Cubic PdCo4Ag from first principles

This crystal was derived from PdCu4In (F-43m) by replacing In by Ag, then replacing Cu by Co.

How was it computed?
The geometry is from r2SCAN (VASP, 500 eV cutoff) under symmetry constraints. Single-point runs followed with PBEsol+SOC (VASP). Values from PBEsol (VASP) and the machine-learned potential SevenNet-l3i5 follow a separate relaxation.

Computing times, on virtual CPUs of a shared Intel Xeon server
Method | k-points | One run
r2SCAN (VASP) | 10×10×10 | not given
r2SCAN (GPAW) | 10×10×10 | 4.9 min on 8 CPUs
PBEsol (VASP) | 10×10×10 | not given
PBEsol+SOC (VASP) | 10×10×10 | not given
MS-B86bl (VASP) | 10×10×10 | not given
TPSS (VASP) | 10×10×10 | not given
SevenNet-l3i5 | n/a | under 1 s on 1 CPU
PBEsol+DMFT (w2dynamics) | 16×16×16 | not given
One run is the wall time to compute the 6-atom cell from scratch, at fixed geometry with those k-points, plus any analysis of its bands, orbitals and charges, which differs between methods. DMFT's k-points and times are for primitive cells, which can have fewer atoms, and one run covers its bands and all the iterations of its loop.

r2SCAN tends to overstate a metal's moments. The density of states is a broadened average over interpolated bands, and can be 20% or more from the value at the Fermi level itself. Bulk PdCo4Ag was computed with parallel spins. At its relaxed geometry under PBEsol, the lower of two antiparallel starts ends about 85 meV per magnetic atom higher, and no other order was tried.

What does the calculation predict?
Property | r2SCAN | PBEsol | PBEsol+SOC | SevenNet-l3i5
Formation energy (eV/atom) | 0.137 | 0.206 | n/a | 0.163
Spin moment per atom (μB) | 1.34 | 1.21 | 1.22 | n/a
Volume per atom (Å³) | 12.81 | 12.33 | n/a | 13.27
Bulk modulus (GPa) | n/a | n/a | n/a | 205
Density of states at E_F (states/eV per atom) | 0.90 | 1.53 | 1.51 | n/a

It has no band gap in r2SCAN, and the states at the Fermi level are mainly Co d. Dynamical mean-field theory (PBEsol+DMFT in w2dynamics; U = 7.3 eV and J = 0.88 eV on Co d; U = 5.1 eV and J = 0.7 eV on Pd d) describes the paramagnet at 600 K. Such results depend on U and J. The paramagnet is a metal whose quasiparticles are damped, so its mass enhancement is rough. It has a mass enhancement of 3.8 and unscreened d moments of up to 1.3 μB.

What is known of its stability?
At 0 K, SevenNet-l3i5 finds no imaginary vibration in a supercell of 48 atoms. In r2SCAN it is unstable against its elements.

Where are the atoms?
data_PdCo4Ag
_symmetry_space_group_name_H-M 'F-43m'
_symmetry_Int_Tables_number 216
_cell_length_a 6.749
_cell_length_b 6.749
_cell_length_c 6.749
_cell_angle_alpha 90
_cell_angle_beta 90
_cell_angle_gamma 90
loop_
_atom_site_label
_atom_site_fract_x
_atom_site_fract_y
_atom_site_fract_z
Co1 0.1247 0.1247 0.6247
Pd1 0 0 0
Ag1 0.25 0.25 0.25